Orthorhombic Ti3Ir2AuGa2Al from first principles

Ti3Ir2AuGa2Al was built from Ti3Ir2CuGa2Al (Amm2) by replacing Cu by Au.

Method
Structure relaxed by r2SCAN in a DFT program. Relaxed separately: the hybrid HSE06, PBEsol and the machine-learned potential SevenNet-0.

Computing times, on virtual CPUs of a shared AMD EPYC server
Method | k-points | One run
r2SCAN | 10×5×5 | 90 s on 1 CPU
PBEsol | 10×5×5 | 70 s on 1 CPU
r2SCAN+SOC | 10×5×5 | 2.1 min on 2 CPUs
HSE06 | 10×5×5 | 90 s on 6 CPUs
HISS | 10×5×5 | 97 s on 6 CPUs
SevenNet-0 | n/a | under 1 s on 1 CPU
One run is the wall time to compute the 9-atom cell from scratch, at fixed geometry with those k-points, plus any analysis of its bands, orbitals and charges, which differs between methods.

HSE06 tends to make a metal's bands too wide and its moments too large, so a GGA is often nearer to measurement. The density of states is a broadened average over interpolated bands, and can be 20% or more from the value at the Fermi level itself.

Structure
The crystal is orthorhombic, Amm2 (No. 38), with a = 3.022 Å, b = 12.630 Å, c = 7.276 Å. Its sites are Al 2b (1/2, 0, 0.327); Ti 2a (0, 0, 0), 4d (0, 0.1940, 0.427); Au 2a (0, 0, 0.615); Ga 4e (1/2, 0.3524, 0.262); Ir 4e (1/2, 0.1635, 0.119).

Properties
Property | Method and value
Formation energy (eV/atom) | r2SCAN gives −0.750, HSE06 gives −0.799, PBEsol gives −0.708, SevenNet-0 gives −0.726
Volume per atom (Å³) | r2SCAN gives 15.43, HSE06 gives 15.33, PBEsol gives 15.19, SevenNet-0 gives 15.81
Bulk modulus (GPa) | PBEsol gives 182, SevenNet-0 gives 142
Density of states at E_F (states/eV per atom) | r2SCAN gives 0.42, HSE06 gives 0.25, PBEsol gives 0.46
Shear modulus (GPa) | PBEsol gives 87, SevenNet-0 gives 32
Debye temperature from elasticity (K) | PBEsol gives 380, SevenNet-0 gives 234
Highest phonon at Γ (cm⁻¹) | PBEsol gives 365, SevenNet-0 gives 304

It has no band gap in r2SCAN, and the states at the Fermi level are mainly Ti d. It has none in HSE06 or HISS either.

Stability
At 0 K, PBEsol finds no imaginary vibration in a supercell of 144 atoms.